Relaxed structures from a DFT study of Ir on Ti's site in TiO2 (I41/amd)

They can include metastable forms and reference structures, such as a clean host or a free molecule. Learned potentials proposed many of the starting structures, and made any amorphous part.

A periodic cell (IrO48Ti23, charge -1), relaxed in r2SCAN:
72
Lattice="0 0 9.58 -7.5551 7.5551 0 -9.4438 -1.8888 4.79" pbc="T T T"
Ti -3.779 2.834 1.175
Ti -7.563 6.612 1.218
O -5.687 2.832 1.608
O -9.463 6.589 1.611
O -7.557 2.844 3.194
O -3.789 2.846 3.188
O -11.341 6.608 3.188
O -7.559 6.615 3.192
Ti -5.669 -0.945 3.596
Ti -9.441 2.833 3.601
Ti -5.666 2.842 3.59
Ti -9.453 6.609 3.597
O -9.447 0.94 3.95
O -5.662 0.949 3.992
O -1.912 0.947 3.987
O -13.219 4.722 3.992
O -9.452 4.729 3.997
O -5.671 4.732 3.998
O -9.446 -1.021 5.61
O -5.655 -0.953 5.57
O -13.24 2.843 5.569
O -9.445 2.907 5.614
O -5.642 2.852 5.574
O -9.429 6.63 5.574
Ir -9.442 0.942 5.996
Ti -1.892 0.945 5.986
Ti -5.666 0.951 5.971
Ti -13.223 4.724 5.987
Ti -9.445 4.72 6.006
Ti -5.668 4.726 5.989
O -11.41 0.939 6.365
O -3.756 0.944 6.397
O -7.477 0.954 6.365
O -15.102 4.703 6.406
O -11.342 4.749 6.405
O -7.538 4.753 6.403
O -5.653 0.934 7.976
O -1.886 0.925 7.978
O -13.221 4.717 7.983
O -9.44 4.711 7.983
O -5.657 4.712 7.979
O -9.439 0.947 8.052
Ti -11.339 0.94 8.371
Ti -7.545 0.941 8.377
Ti -3.775 0.931 8.377
Ti -15.106 4.724 8.379
Ti -11.335 4.714 8.383
Ti -7.545 4.715 8.386
O -7.535 -0.951 8.785
O -11.34 2.838 8.786
O -7.527 2.833 8.783
O -3.77 2.828 8.781
O -11.321 6.602 8.786
O -7.542 6.602 8.786
O -11.34 0.948 10.359
O -7.559 0.94 10.36
O -3.811 0.926 10.362
O -15.108 4.729 10.371
O -11.344 4.717 10.371
O -7.571 4.702 10.366
Ti -7.553 -0.943 10.778
Ti -11.334 2.831 10.776
Ti -7.553 2.836 10.777
Ti -11.334 6.611 10.777
O -9.438 -0.931 11.192
O -5.671 -0.946 11.184
O -13.217 2.846 11.183
O -9.449 2.828 11.196
O -7.549 -0.956 12.767
O -11.338 2.839 12.766
Ti -9.443 -0.963 13.175
Ti -13.215 2.835 13.172

A periodic cell (IrO48Ti23, charge +1, atomic moments summing to 1.9 μB), relaxed in r2SCAN:
72
Lattice="0 0 9.58 -7.5551 7.5551 0 -9.4438 -1.8888 4.79" pbc="T T T"
Ti -3.82 2.839 1.166
Ti -7.554 6.583 1.247
O -5.671 2.834 1.594
O -9.454 6.614 1.616
O -3.745 2.84 3.147
O -7.542 2.816 3.189
O -11.335 6.602 3.189
O -7.557 6.597 3.199
Ti -5.667 -0.951 3.596
Ti -5.654 2.837 3.591
Ti -9.437 2.923 3.564
Ti -9.458 6.638 3.595
O -9.446 0.941 4.021
O -5.637 0.946 3.99
O -1.9 0.944 4.001
O -13.216 4.719 3.997
O -9.441 4.731 4.014
O -5.652 4.714 4.001
O -9.435 -0.988 5.604
O -5.679 -0.946 5.577
O -13.214 2.836 5.576
O -5.666 2.837 5.572
O -9.441 2.878 5.605
O -9.437 6.625 5.591
Ir -9.451 0.948 5.947
Ti -5.634 0.942 5.958
Ti -1.884 0.944 5.994
Ti -13.223 4.723 5.99
Ti -5.669 4.717 5.993
Ti -9.448 4.755 6.04
O -11.318 0.934 6.317
O -7.573 0.943 6.322
O -3.778 0.948 6.384
O -15.106 4.706 6.406
O -11.339 4.743 6.406
O -7.548 4.732 6.409
O -5.695 0.937 7.94
O -1.898 0.947 7.98
O -9.444 0.952 7.979
O -13.22 4.717 7.983
O -9.439 4.723 7.99
O -5.659 4.718 7.981
Ti -7.548 0.925 8.416
Ti -3.786 0.938 8.379
Ti -11.337 0.957 8.423
Ti -15.1 4.71 8.385
Ti -11.342 4.729 8.388
Ti -7.539 4.691 8.388
O -7.546 -0.958 8.791
O -11.336 2.842 8.793
O -7.538 2.828 8.791
O -3.792 2.828 8.779
O -11.338 6.614 8.789
O -7.551 6.598 8.802
O -7.577 0.939 10.356
O -3.793 0.944 10.362
O -11.324 0.951 10.358
O -15.114 4.72 10.379
O -11.34 4.729 10.38
O -7.562 4.71 10.38
Ti -7.541 -0.967 10.779
Ti -7.563 2.832 10.777
Ti -11.347 2.857 10.781
Ti -11.334 6.619 10.781
O -9.445 -0.942 11.192
O -5.674 -0.937 11.186
O -13.219 2.837 11.185
O -9.445 2.847 11.189
O -7.556 -0.94 12.772
O -11.325 2.82 12.769
Ti -9.442 -1.039 13.145
Ti -13.216 2.838 13.172

A periodic cell (IrO48Ti23, charge +3, atomic moments summing to 1.9 μB), relaxed in r2SCAN:
72
Lattice="0 0 9.58 -7.5551 7.5551 0 -9.4438 -1.8888 4.79" pbc="T T T"
Ti -3.884 2.847 1.146
Ti -7.545 6.513 1.248
O -5.691 2.837 1.589
O -9.436 6.647 1.609
O -3.757 2.836 3.134
O -7.557 2.785 3.187
O -7.554 6.544 3.201
O -11.317 6.583 3.183
Ti -9.46 2.916 3.528
Ti -5.645 -0.958 3.593
Ti -5.688 2.829 3.605
Ti -9.443 6.632 3.58
O -9.441 0.943 4.049
O -5.601 0.942 3.984
O -1.849 0.946 3.996
O -13.213 4.72 3.995
O -9.447 4.702 4.049
O -5.644 4.705 4
O -5.68 -0.942 5.579
O -13.217 2.834 5.58
O -5.703 2.824 5.576
O -9.449 6.633 5.596
O -9.441 -0.909 5.666
O -9.432 2.799 5.667
Ti -5.57 0.933 5.936
Ir -9.448 0.947 5.986
Ti -1.866 0.97 5.992
Ti -13.222 4.722 5.988
Ti -5.677 4.712 5.989
Ti -9.456 4.824 6.039
O -11.3 0.947 6.305
O -7.591 0.93 6.311
O -3.76 0.949 6.38
O -15.113 4.747 6.397
O -11.332 4.707 6.395
O -7.565 4.707 6.402
O -9.446 0.945 7.928
O -5.684 0.938 7.929
O -1.882 0.977 7.98
O -13.22 4.714 7.976
O -5.675 4.735 7.978
O -9.443 4.771 7.992
Ti -7.473 0.921 8.442
Ti -3.755 0.945 8.392
Ti -11.413 0.961 8.45
Ti -15.098 4.698 8.383
Ti -11.343 4.739 8.385
Ti -7.552 4.698 8.374
O -7.575 -0.951 8.784
O -11.302 2.834 8.788
O -7.583 2.826 8.784
O -3.825 2.831 8.773
O -11.342 6.621 8.787
O -7.547 6.628 8.835
O -7.563 0.936 10.36
O -11.346 0.953 10.363
O -3.761 0.956 10.366
O -15.12 4.716 10.376
O -11.339 4.731 10.376
O -7.559 4.705 10.386
Ti -7.514 -0.987 10.776
Ti -7.58 2.807 10.775
Ti -11.373 2.877 10.777
Ti -11.324 6.623 10.775
O -9.435 -0.951 11.195
O -5.662 -0.93 11.181
O -13.231 2.835 11.181
O -9.455 2.859 11.193
O -7.547 -0.923 12.773
O -11.332 2.798 12.772
Ti -9.421 -1.029 13.108
Ti -13.236 2.844 13.171

A periodic cell (IrO48Ti23, atomic moments summing to 1 μB), relaxed in r2SCAN:
72
Lattice="0 0 9.58 -7.5551 7.5551 0 -9.4438 -1.8888 4.79" pbc="T T T"
Ti -3.79 2.834 1.16
Ti -7.557 6.609 1.213
O -5.687 2.838 1.605
O -9.454 6.596 1.612
O -7.562 2.836 3.187
O -3.801 2.835 3.195
O -11.333 6.609 3.188
O -7.558 6.604 3.189
Ti -5.659 -0.952 3.592
Ti -9.454 2.838 3.577
Ti -5.697 2.848 3.59
Ti -9.446 6.606 3.596
O -9.447 0.943 3.986
O -5.666 0.948 3.994
O -1.883 0.941 3.994
O -13.217 4.722 3.991
O -9.449 4.71 4.009
O -5.676 4.731 3.995
O -9.442 -0.975 5.615
O -5.646 -0.953 5.569
O -13.248 2.841 5.569
O -5.649 2.85 5.571
O -9.443 2.861 5.615
O -9.44 6.613 5.58
Ir -9.442 0.942 6.033
Ti -5.653 0.947 5.952
Ti -1.89 0.941 5.985
Ti -13.222 4.722 5.986
Ti -9.445 4.723 6.005
Ti -5.673 4.723 5.987
O -11.415 0.94 6.387
O -3.757 0.943 6.398
O -7.47 0.952 6.389
O -15.105 4.718 6.402
O -11.338 4.732 6.403
O -7.546 4.75 6.402
O -9.445 0.942 7.964
O -5.644 0.936 7.987
O -1.883 0.932 7.978
O -13.22 4.716 7.983
O -9.44 4.714 7.979
O -5.665 4.713 7.978
Ti -11.416 0.945 8.392
Ti -7.472 0.941 8.392
Ti -3.747 0.929 8.383
Ti -15.105 4.724 8.378
Ti -11.336 4.717 8.382
Ti -7.549 4.725 8.386
O -7.554 -0.943 8.783
O -11.324 2.83 8.785
O -7.55 2.836 8.784
O -3.768 2.83 8.783
O -11.313 6.601 8.785
O -7.546 6.621 8.799
O -11.348 0.944 10.363
O -7.554 0.944 10.362
O -3.805 0.928 10.362
O -15.11 4.729 10.369
O -11.342 4.716 10.37
O -7.568 4.718 10.37
Ti -7.542 -0.952 10.777
Ti -11.344 2.839 10.777
Ti -7.553 2.836 10.77
Ti -11.328 6.612 10.776
O -9.437 -0.928 11.197
O -5.665 -0.946 11.181
O -13.224 2.845 11.18
O -9.451 2.827 11.196
O -7.544 -0.954 12.764
O -11.342 2.832 12.762
Ti -9.428 -0.95 13.158
Ti -13.224 2.84 13.169

A periodic cell (IrO48Ti23, charge +2, atomic moments summing to 2.8 μB), relaxed in r2SCAN:
72
Lattice="0 0 9.58 -7.5551 7.5551 0 -9.4438 -1.8888 4.79" pbc="T T T"
Ti -3.844 2.843 1.155
Ti -7.549 6.552 1.243
O -5.681 2.839 1.593
O -9.447 6.621 1.611
O -7.557 2.795 3.189
O -3.768 2.836 3.154
O -11.327 6.602 3.186
O -7.556 6.575 3.194
Ti -5.656 -0.955 3.595
Ti -5.687 2.835 3.601
Ti -9.454 2.916 3.553
Ti -9.452 6.634 3.584
O -5.63 0.945 3.989
O -1.859 0.945 3.996
O -13.214 4.719 3.994
O -9.444 4.714 4.028
O -5.663 4.715 3.998
O -9.443 0.943 4.057
O -9.44 -0.94 5.63
O -5.672 -0.944 5.575
O -13.225 2.835 5.574
O -9.443 2.832 5.632
O -5.675 2.833 5.572
O -9.447 6.625 5.591
Ti -5.605 0.937 5.945
Ir -9.448 0.948 5.989
Ti -1.875 0.957 5.991
Ti -13.222 4.722 5.987
Ti -5.672 4.717 5.988
Ti -9.453 4.785 6.034
O -11.332 0.941 6.341
O -7.56 0.943 6.343
O -3.767 0.949 6.383
O -15.109 4.726 6.4
O -11.337 4.728 6.399
O -7.555 4.728 6.403
O -9.444 0.943 7.923
O -5.672 0.936 7.947
O -1.883 0.964 7.981
O -13.219 4.713 7.981
O -9.44 4.742 7.984
O -5.667 4.72 7.978
Ti -7.474 0.924 8.424
Ti -3.756 0.94 8.389
Ti -11.412 0.959 8.427
Ti -15.099 4.706 8.381
Ti -11.342 4.733 8.384
Ti -7.544 4.697 8.377
O -7.571 -0.949 8.783
O -11.305 2.831 8.785
O -7.571 2.827 8.785
O -3.799 2.829 8.778
O -11.328 6.612 8.786
O -7.549 6.615 8.816
O -7.564 0.94 10.357
O -3.785 0.946 10.361
O -11.342 0.95 10.359
O -15.114 4.722 10.374
O -11.342 4.725 10.374
O -7.56 4.712 10.382
Ti -7.527 -0.973 10.778
Ti -7.57 2.82 10.776
Ti -11.36 2.862 10.778
Ti -11.329 6.617 10.776
O -9.44 -0.944 11.199
O -5.668 -0.938 11.181
O -13.225 2.84 11.181
O -9.45 2.851 11.196
O -7.551 -0.927 12.772
O -11.33 2.803 12.77
Ti -9.428 -1.03 13.135
Ti -13.227 2.841 13.171

A periodic cell (IrO48Ti23, charge +5), relaxed in r2SCAN:
72
Lattice="0 0 9.58 -7.5551 7.5551 0 -9.4438 -1.8888 4.79" pbc="T T T"
Ti -3.937 2.856 1.162
Ti -7.532 6.453 1.238
O -5.709 2.851 1.599
O -9.416 6.673 1.594
O -3.765 2.833 3.142
O -7.579 2.728 3.195
O -7.549 6.511 3.188
O -11.305 6.596 3.18
Ti -9.479 2.954 3.49
Ti -5.624 -0.955 3.594
Ti -5.71 2.812 3.633
Ti -9.426 6.65 3.552
O -5.568 0.94 3.997
O -1.777 0.97 3.988
O -13.213 4.724 3.996
O -9.444 4.712 4.042
O -5.645 4.695 4.004
O -9.44 0.949 4.081
O -9.462 -0.862 5.637
O -5.691 -0.937 5.59
O -9.414 2.744 5.642
O -13.207 2.826 5.592
O -5.751 2.804 5.591
O -9.478 6.654 5.581
Ir -9.441 0.942 5.985
Ti -5.511 0.923 5.951
Ti -1.846 0.989 5.99
Ti -13.22 4.719 5.988
Ti -5.683 4.7 5.99
Ti -9.468 4.883 6.026
O -7.641 0.902 6.332
O -11.241 0.972 6.333
O -3.739 0.967 6.384
O -11.326 4.69 6.384
O -7.583 4.698 6.385
O -15.118 4.758 6.385
O -9.445 0.938 7.894
O -5.676 0.927 7.935
O -1.863 1.016 7.987
O -13.222 4.719 7.973
O -5.693 4.718 7.976
O -9.451 4.798 7.978
Ti -7.573 4.68 8.348
Ti -3.736 0.966 8.415
Ti -15.098 4.679 8.381
Ti -11.346 4.764 8.38
Ti -7.435 0.905 8.482
Ti -11.454 0.981 8.484
O -7.612 -0.954 8.778
O -11.272 2.841 8.785
O -7.635 2.805 8.776
O -3.854 2.838 8.787
O -11.332 6.638 8.789
O -7.541 6.618 8.83
O -7.534 0.923 10.372
O -11.364 0.962 10.376
O -3.734 0.974 10.381
O -15.118 4.706 10.377
O -11.341 4.74 10.374
O -7.558 4.681 10.376
Ti -7.491 -1.012 10.779
Ti -7.594 2.786 10.775
Ti -11.396 2.899 10.775
Ti -11.314 6.629 10.772
O -9.425 -0.981 11.185
O -5.652 -0.936 11.181
O -13.237 2.838 11.184
O -9.461 2.884 11.182
O -7.549 -0.885 12.781
O -11.337 2.767 12.782
Ti -9.41 -1.066 13.076
Ti -13.262 2.847 13.176

A periodic cell (IrO48Ti23, charge +4, atomic moments summing to 0.9 μB), relaxed in r2SCAN:
72
Lattice="0 0 9.58 -7.5551 7.5551 0 -9.4438 -1.8888 4.79" pbc="T T T"
Ti -3.897 2.851 1.144
Ti -7.535 6.462 1.226
O -5.699 2.842 1.591
O -9.418 6.668 1.596
O -7.579 2.753 3.19
O -3.791 2.833 3.152
O -7.553 6.523 3.19
O -11.308 6.589 3.175
Ti -9.481 2.913 3.493
Ti -5.63 -0.958 3.59
Ti -5.72 2.825 3.615
Ti -9.43 6.639 3.557
O -5.593 0.941 3.991
O -1.806 0.961 3.989
O -13.213 4.722 3.993
O -5.657 4.706 3.997
O -9.442 0.947 4.085
O -9.445 4.689 4.056
O -5.665 -0.945 5.578
O -13.233 2.832 5.581
O -5.719 2.816 5.58
O -9.465 6.645 5.584
O -9.45 -0.835 5.687
O -9.427 2.72 5.686
Ti -5.551 0.924 5.936
Ti -1.867 0.994 5.988
Ti -13.221 4.72 5.985
Ti -5.681 4.707 5.981
Ti -9.463 4.875 6.017
Ir -9.442 0.943 6.063
O -7.575 0.924 6.363
O -11.308 0.964 6.355
O -3.748 0.953 6.382
O -11.323 4.681 6.384
O -7.579 4.695 6.387
O -15.119 4.772 6.387
O -9.449 0.939 7.926
O -5.653 0.931 7.949
O -1.867 1.004 7.98
O -13.221 4.715 7.97
O -5.69 4.729 7.971
O -9.447 4.785 7.98
Ti -3.728 0.952 8.404
Ti -15.101 4.696 8.377
Ti -11.342 4.747 8.377
Ti -7.569 4.693 8.351
Ti -7.412 0.915 8.453
Ti -11.478 0.971 8.455
O -7.595 -0.946 8.778
O -11.285 2.832 8.782
O -7.611 2.816 8.779
O -3.833 2.837 8.779
O -11.325 6.624 8.783
O -7.544 6.642 8.843
O -7.536 0.927 10.37
O -11.371 0.957 10.371
O -3.749 0.96 10.369
O -15.123 4.712 10.371
O -11.334 4.731 10.37
O -7.559 4.69 10.379
Ti -7.495 -1.001 10.775
Ti -7.574 2.78 10.772
Ti -11.389 2.887 10.773
Ti -11.315 6.625 10.766
O -9.428 -0.956 11.19
O -5.65 -0.938 11.174
O -13.238 2.842 11.176
O -9.458 2.86 11.187
O -7.544 -0.907 12.773
O -11.343 2.784 12.77
Ti -9.408 -1.02 13.077
Ti -13.257 2.849 13.171

A periodic cell (IrO96Ti47, charge -1), relaxed in r2SCAN:
144
Lattice="0 -7.5551 9.58 0 7.5551 9.58 -11.3326 -7.5551 0" pbc="T T T"
O -3.78 -2.834 0.784
Ti -7.543 -4.724 1.181
Ti -0.001 -0.956 1.212
O -5.641 -4.72 1.613
O -1.903 -0.97 1.615
O -7.537 -4.724 3.186
O -3.767 -4.722 3.194
O 0 -0.952 3.198
O -3.783 -0.948 3.189
Ti -9.44 -8.5 3.594
Ti -9.435 -4.72 3.574
Ti -5.66 -4.721 3.59
Ti -1.893 -0.95 3.593
Ti -5.667 -0.943 3.593
O -9.427 -6.615 3.991
O -5.661 -6.61 4.001
O -5.662 -2.831 4.001
O -1.888 -2.837 4.008
O -1.904 0.937 3.989
O -9.447 -8.496 5.586
O -9.44 -4.719 5.566
O -5.663 -4.721 5.584
O -1.883 -4.723 5.593
O -5.668 -0.943 5.583
O -1.889 -0.944 5.583
O -1.897 2.831 5.566
Ti -9.447 -10.383 5.995
Ti -9.445 -6.605 5.978
Ti -5.666 -6.609 5.986
Ti -9.444 -2.832 5.978
Ti -5.665 -2.833 5.986
Ti -1.888 -2.833 5.995
Ti -1.89 0.946 5.978
O -7.555 -6.606 6.388
O -3.778 -6.609 6.391
O -7.554 -2.834 6.388
O -3.778 -2.829 6.391
O -0.001 -2.826 6.407
O -3.78 0.948 6.388
O -0.001 0.952 6.379
O -0.001 4.717 6.379
O -9.438 -10.375 7.983
O -9.443 -6.606 7.965
O -5.67 -6.612 7.971
O -1.895 -6.627 7.981
O -9.444 -2.84 7.965
O -5.67 -2.832 7.971
O -1.896 -2.818 7.981
O -5.664 0.942 7.971
O -1.89 0.95 7.964
O -1.89 4.715 7.965
Ti -11.331 -10.382 8.401
Ti -7.552 -10.387 8.383
Ti -7.558 -6.611 8.378
Ti -3.781 -6.612 8.382
Ti -0.001 -6.623 8.398
Ti -7.558 -2.838 8.379
Ti -3.78 -2.825 8.382
Ti -7.553 0.937 8.382
Ti -3.776 0.95 8.379
Ti 0 0.946 8.376
Ti -0.001 4.717 8.375
O -0.002 -4.723 8.734
O -7.554 -8.495 8.783
O -3.777 -8.504 8.782
O -7.557 -4.724 8.785
O -3.784 -4.719 8.775
O -7.554 -0.954 8.783
O -3.777 -0.934 8.783
O -0.001 -0.93 8.783
O -3.774 2.836 8.785
O 0.001 2.833 8.772
O 0.001 6.596 8.781
O -11.331 -14.242 10.4
O -7.529 -10.376 10.359
O -7.556 -6.609 10.364
O -3.807 -6.622 10.358
O -7.556 -2.839 10.364
O -3.804 -2.816 10.359
O -0.003 -2.757 10.403
O -7.53 0.928 10.358
O -3.78 0.952 10.364
O -0.002 0.964 10.354
O -0.002 4.703 10.353
Ti -7.554 -8.498 10.776
Ti -3.781 -8.5 10.775
Ti -7.562 -4.724 10.779
Ti -3.792 -4.718 10.76
Ir -0.001 -4.722 10.778
Ti -7.554 -0.951 10.776
Ti -3.78 -0.937 10.777
Ti -0.001 -0.932 10.792
Ti -3.772 2.837 10.78
Ti -0.001 2.834 10.771
O -9.367 -12.276 11.152
O -9.43 -8.471 11.196
O -5.667 -8.498 11.19
O -9.448 -4.721 11.193
O -5.693 -4.721 11.193
O -1.968 -4.722 11.152
O -9.43 -0.973 11.197
O -5.667 -0.943 11.191
O -1.904 -0.915 11.197
O -1.886 2.834 11.193
O -7.55 -8.495 12.769
O -7.567 -4.721 12.773
O -3.797 -4.718 12.767
O 0.001 -4.721 12.824
O -7.55 -0.947 12.77
O -3.783 -0.941 12.77
O 0 -0.937 12.778
O 0 2.833 12.77
Ti -9.44 -8.493 13.173
Ti -9.449 -4.719 13.18
Ti -5.674 -4.72 13.17
Ti -1.899 -4.726 13.152
Ti -5.667 -0.943 13.173
Ti -1.893 -0.943 13.174
Ti -1.885 2.831 13.18
O -9.426 -10.379 13.572
O -9.442 -6.605 13.588
O -5.669 -6.609 13.581
O -9.443 -2.834 13.589
O -5.671 -2.831 13.581
O -1.905 -2.828 13.571
O -1.888 0.946 13.589
O -9.447 -8.498 15.165
O -9.453 -4.719 15.173
O -5.673 -4.72 15.164
O -5.668 -0.943 15.164
O -1.891 -0.947 15.166
Ti -9.446 -6.61 15.575
Ti -5.669 -6.608 15.566
Ti -5.669 -2.832 15.566
Ti -1.89 -2.839 15.558
Ti -1.888 0.94 15.575
O -7.556 -6.611 15.97
O -7.557 -2.831 15.972
O -3.78 -2.834 15.968
O -0.001 0.939 15.986
O -9.438 -6.626 17.561
O -5.663 -2.832 17.551
Ti -3.775 -2.832 17.958
O -7.547 -4.725 18.355

A periodic cell (IrO96Ti47, charge +1, atomic moments summing to 1.8 μB), relaxed in r2SCAN:
144
Lattice="0 -7.5551 9.58 0 7.5551 9.58 -11.3326 -7.5551 0" pbc="T T T"
O -3.78 -2.835 0.79
Ti -7.51 -4.723 1.171
Ti -0.001 -0.984 1.246
O -5.665 -4.721 1.596
O -1.895 -0.963 1.616
O -7.579 -4.721 3.152
O -3.788 -4.722 3.185
O -3.782 -0.954 3.187
O 0 -0.962 3.202
Ti -9.431 -8.502 3.598
Ti -9.438 -4.721 3.63
Ti -5.673 -4.722 3.594
Ti -1.902 -0.954 3.598
Ti -5.666 -0.945 3.594
O -9.436 -6.616 3.999
O -5.678 -6.608 3.996
O -5.679 -2.836 3.997
O -1.898 -2.841 4.005
O -1.897 0.933 3.999
O -9.441 -8.5 5.588
O -9.451 -4.72 5.57
O -5.671 -4.722 5.575
O -1.883 -4.725 5.586
O -5.667 -0.945 5.579
O -1.893 -0.95 5.588
O -1.883 2.831 5.571
Ti -9.434 -10.39 5.989
Ti -9.441 -6.623 5.991
Ti -5.67 -6.612 5.985
Ti -9.44 -2.817 5.987
Ti -5.67 -2.833 5.986
Ti -1.898 -2.843 5.988
Ti -5.662 0.943 5.986
Ti -1.893 0.926 5.988
O -7.555 -6.606 6.394
O -3.779 -6.61 6.393
O -11.331 -2.835 6.394
O -7.555 -2.838 6.394
O -3.779 -2.835 6.394
O 0 -2.822 6.396
O -3.777 0.949 6.395
O -0.001 0.946 6.394
O -9.442 -10.396 7.98
O -9.445 -6.606 7.973
O -5.668 -6.616 7.974
O -1.889 -6.605 7.98
O -9.445 -2.838 7.973
O -5.668 -2.83 7.975
O -1.888 -2.841 7.98
O -5.663 0.94 7.975
O -1.886 0.948 7.973
O -1.886 4.716 7.973
Ti -7.549 -10.383 8.381
Ti -7.553 -6.612 8.383
Ti -3.782 -6.616 8.38
Ti -11.331 -2.856 8.376
Ti -7.554 -2.837 8.384
Ti -3.783 -2.824 8.381
Ti 0 -2.746 8.355
Ti -7.548 0.935 8.382
Ti -3.778 0.948 8.384
Ti 0 0.966 8.376
O -11.331 -8.483 8.799
O -7.558 -8.499 8.787
O -3.773 -8.501 8.787
O -7.557 -4.724 8.789
O -3.791 -4.721 8.78
O 0 -4.722 8.803
O -7.558 -0.949 8.788
O -3.773 -0.941 8.789
O -3.774 2.835 8.79
O 0.001 2.832 8.789
O 0.001 6.593 8.799
O -11.33 -14.218 10.395
O -7.557 -10.386 10.368
O -11.331 -10.337 10.395
O -7.553 -6.61 10.37
O -3.777 -6.614 10.367
O -7.553 -2.838 10.37
O -3.776 -2.829 10.368
O -7.556 0.939 10.369
O -3.78 0.948 10.371
O 0 0.958 10.372
O -0.001 4.707 10.372
Ti -3.826 -4.722 10.749
Ir -0.002 -4.723 10.728
Ti -11.331 -8.46 10.827
Ti -7.552 -8.497 10.777
Ti -3.781 -8.503 10.777
Ti -7.568 -4.725 10.775
Ti -7.552 -0.951 10.777
Ti -3.78 -0.939 10.778
Ti -3.766 2.835 10.776
Ti -0.001 2.833 10.798
O -9.463 -12.276 11.114
O -1.87 -4.724 11.111
O -9.437 -8.48 11.196
O -5.666 -8.5 11.183
O -9.443 -4.721 11.192
O -5.669 -4.724 11.176
O -9.439 -0.965 11.196
O -5.666 -0.946 11.183
O -1.893 -0.926 11.197
O -1.89 2.832 11.192
O -3.752 -4.723 12.731
O -7.55 -8.491 12.768
O -7.544 -4.722 12.765
O -0.001 -4.721 12.776
O -7.55 -0.952 12.768
O -3.782 -0.936 12.768
O 0.001 -0.928 12.783
O 0 2.833 12.774
Ti -9.43 -8.491 13.178
Ti -9.437 -4.719 13.177
Ti -5.659 -4.722 13.175
Ti -1.895 -4.724 13.214
Ti -5.666 -0.944 13.173
Ti -1.901 -0.942 13.179
Ti -1.895 2.829 13.177
O -9.435 -10.378 13.579
O -9.433 -6.603 13.585
O -5.651 -6.608 13.577
O -9.433 -2.835 13.585
O -5.652 -2.837 13.576
O -1.897 -2.828 13.58
O -1.898 0.946 13.586
O -9.44 -8.495 15.168
O -9.449 -4.719 15.166
O -5.662 -4.722 15.155
O -5.666 -0.945 15.158
O -1.891 -0.944 15.169
Ti -9.433 -6.602 15.568
Ti -5.662 -2.832 15.565
Ti -1.891 -2.821 15.572
Ti -1.897 0.946 15.57
O -11.331 -6.621 15.977
O -7.553 -6.609 15.974
O -7.553 -2.834 15.973
O -3.777 -2.837 15.974
O -9.443 -6.603 17.561
O -5.663 -2.83 17.554
Ti -11.33 -6.698 17.936
Ti -3.778 -2.833 17.963
O -7.54 -4.723 18.361
